Relaxed structures: Ta3Ge5Si

In Ta3Ge5Si, one Ta atom in 9 (next to 7 Ge and 3 Si) was replaced by Zr, Nb or Hf. All runs used one cell of 27 atoms, in which the atoms and the lattice relaxed.

Zr substituting for Ta (next to 7 Ge and 3 Si) in Ta3Ge5Si (C2), 1 in 9, relaxed in r2SCAN (VASP):
27
Lattice="2.4807 4.291 -6.7427 2.4807 -4.291 -6.7427 -4.9686 0 -6.7454" pbc="T T T"
Si -0.038 -1.396 -16.862
Ge -0.023 1.394 -16.862
Ta -1.24 -2.13 -14.627
Ge 1.19 -0.732 -14.603
Ge -1.22 0.707 -14.598
Ge -1.273 -3.578 -12.399
Ge 1.214 0.706 -12.372
Ta 1.211 -2.144 -12.331
Ge -1.214 -0.716 -12.337
Ge 3.753 -0.723 -12.338
Ta -1.252 2.155 -12.337
Zr -0.004 -4.29 -10.115
Si -0.004 -1.337 -10.115
Ta -2.491 0.005 -10.118
Ta 2.484 0.005 -10.113
Ge -0.004 1.365 -10.115
Ta -1.218 -2.144 -7.9
Ge -3.76 -0.723 -7.893
Ge 1.207 -0.716 -7.894
Ge -1.221 0.706 -7.859
Ta 1.245 2.155 -7.894
Ge 1.266 -3.578 -7.832
Ta 1.233 -2.13 -5.604
Ge -1.197 -0.732 -5.628
Ge 1.213 0.707 -5.632
Si 0.031 -1.396 -3.369
Ge 0.016 1.394 -3.369

Zr substituting for Ta (next to 7 Ge and 3 Si) in Ta3Ge5Si (C2), 1 in 9, relaxed in PBEsol (GPAW):
27
Lattice="2.4655 4.2668 -6.7392 2.4655 -4.2668 -6.7392 -4.9397 0 -6.7426" pbc="T T T"
Si -0.033 -1.395 -16.853
Ge -0.019 1.392 -16.854
Ta -1.234 -2.119 -14.619
Ge 1.189 -0.727 -14.599
Ge -1.218 0.704 -14.593
Ge -1.261 -3.558 -12.389
Ge 1.209 0.702 -12.366
Ta 1.207 -2.131 -12.328
Ge -1.211 -0.712 -12.334
Ge 3.726 -0.718 -12.333
Ta -1.246 2.143 -12.333
Zr -0.004 -4.265 -10.111
Si -0.004 -1.344 -10.111
Ta -2.477 0.005 -10.114
Ta 2.468 0.005 -10.107
Ge -0.004 1.369 -10.111
Ta -1.215 -2.131 -7.893
Ge -3.735 -0.718 -7.888
Ge 1.203 -0.712 -7.887
Ge -1.217 0.702 -7.856
Ta 1.237 2.143 -7.888
Ge 1.252 -3.558 -7.832
Ta 1.226 -2.119 -5.602
Ge -1.198 -0.727 -5.622
Ge 1.209 0.704 -5.628
Si 0.024 -1.395 -3.368
Ge 0.01 1.392 -3.367

Nb substituting for Ta (next to 7 Ge and 3 Si) in Ta3Ge5Si (C2), 1 in 9, relaxed in r2SCAN (VASP):
27
Lattice="2.4667 4.2796 -6.7138 2.4667 -4.2796 -6.7138 -4.9457 0 -6.7185" pbc="T T T"
Si -0.012 -1.378 -16.79
Ge -0.008 1.383 -16.787
Ta -1.232 -2.132 -14.577
Ge 1.19 -0.714 -14.574
Ge -1.22 0.701 -14.542
Ge -1.265 -3.578 -12.321
Ta 1.221 -2.125 -12.29
Ge -1.205 -0.72 -12.288
Ge 3.735 -0.717 -12.285
Ge 1.203 0.706 -12.32
Ta -1.259 2.145 -12.294
Si -0.006 -1.374 -10.073
Ta -2.476 0.001 -10.074
Ta 2.464 0.001 -10.072
Ge -0.006 1.391 -10.073
Ta -1.233 -2.125 -7.856
Ge -3.747 -0.717 -7.861
Ge 1.192 -0.72 -7.858
Ta 1.247 2.145 -7.852
Ge 1.253 -3.578 -7.825
Ge -1.215 0.706 -7.827
Ta 1.22 -2.132 -5.569
Ge -1.202 -0.714 -5.572
Ge 1.208 0.701 -5.604
Si 0 -1.378 -3.356
Nb -2.473 0 -3.359
Ge -0.005 1.383 -3.359

Nb substituting for Ta (next to 7 Ge and 3 Si) in Ta3Ge5Si (C2), 1 in 9, relaxed in PBEsol (GPAW):
27
Lattice="2.4538 4.2555 -6.7131 2.4538 -4.2555 -6.7131 -4.9197 0 -6.7176" pbc="T T T"
Si -0.011 -1.379 -16.788
Ge -0.006 1.383 -16.786
Ta -1.226 -2.121 -14.573
Ge 1.19 -0.709 -14.574
Ge -1.216 0.698 -14.541
Ge -1.254 -3.558 -12.318
Ta 1.215 -2.114 -12.292
Ge -1.203 -0.716 -12.288
Ge 3.711 -0.712 -12.286
Ge 1.2 0.702 -12.318
Ta -1.251 2.132 -12.295
Nb -0.006 -4.254 -10.072
Si -0.006 -1.378 -10.072
Ta -2.464 0.003 -10.073
Ta 2.452 0.003 -10.071
Ge -0.006 1.391 -10.072
Ta -1.227 -2.114 -7.852
Ge -3.723 -0.712 -7.858
Ge 1.191 -0.716 -7.856
Ge 1.242 -3.558 -7.826
Ge -1.212 0.702 -7.826
Ta 1.239 2.132 -7.849
Ta 1.214 -2.121 -5.571
Ge -1.202 -0.709 -5.57
Ge 1.204 0.698 -5.603
Si -0.001 -1.379 -3.356
Ge -0.006 1.383 -3.358

Hf substituting for Ta (next to 7 Ge and 3 Si) in Ta3Ge5Si (C2), 1 in 9, relaxed in r2SCAN (VASP):
27
Lattice="2.4769 4.2877 -6.735 2.4769 -4.2877 -6.735 -4.9617 0 -6.7379" pbc="T T T"
Si -0.032 -1.39 -16.841
Ge -0.018 1.39 -16.843
Ta -1.239 -2.129 -14.609
Ge 1.191 -0.733 -14.594
Ge -1.218 0.709 -14.581
Ge -1.269 -3.575 -12.378
Ge 1.211 0.703 -12.358
Ta 1.206 -2.145 -12.316
Ge -1.213 -0.714 -12.324
Ge 3.749 -0.722 -12.324
Ta -1.248 2.157 -12.318
Si -0.004 -1.343 -10.104
Ta -2.488 0.005 -10.107
Ta 2.481 0.005 -10.101
Ge -0.004 1.367 -10.104
Ta -1.214 -2.145 -7.891
Ge -3.757 -0.722 -7.883
Ge 1.205 -0.714 -7.884
Ta 1.24 2.157 -7.89
Ge 1.261 -3.575 -7.83
Ge -1.219 0.703 -7.85
Ta 1.231 -2.129 -5.598
Ge -1.199 -0.733 -5.614
Ge 1.21 0.709 -5.627
Si 0.025 -1.39 -3.366
Hf -2.481 0.001 -3.369
Ge 0.011 1.39 -3.365

Hf substituting for Ta (next to 7 Ge and 3 Si) in Ta3Ge5Si (C2), 1 in 9, relaxed in PBEsol (GPAW):
27
Lattice="2.4632 4.2652 -6.7354 2.4632 -4.2652 -6.7354 -4.9357 0 -6.7389" pbc="T T T"
Si -0.03 -1.391 -16.842
Ge -0.018 1.391 -16.844
Ta -1.234 -2.118 -14.611
Ge 1.189 -0.729 -14.593
Ge -1.217 0.706 -14.584
Ge -1.26 -3.556 -12.38
Ge 1.208 0.701 -12.359
Ta 1.203 -2.133 -12.32
Ge -1.211 -0.711 -12.328
Ge 3.724 -0.718 -12.327
Ta -1.242 2.145 -12.323
Hf -0.005 -4.264 -10.105
Si -0.005 -1.347 -10.105
Ta -2.475 0.005 -10.108
Ta 2.466 0.005 -10.101
Ge -0.005 1.367 -10.105
Ta -1.212 -2.133 -7.89
Ge -3.733 -0.718 -7.883
Ge 1.201 -0.711 -7.882
Ge -1.217 0.701 -7.85
Ta 1.233 2.145 -7.887
Ge 1.251 -3.556 -7.83
Ta 1.225 -2.118 -5.599
Ge -1.198 -0.729 -5.617
Ge 1.208 0.706 -5.626
Si 0.021 -1.391 -3.367
Ge 0.009 1.391 -3.365
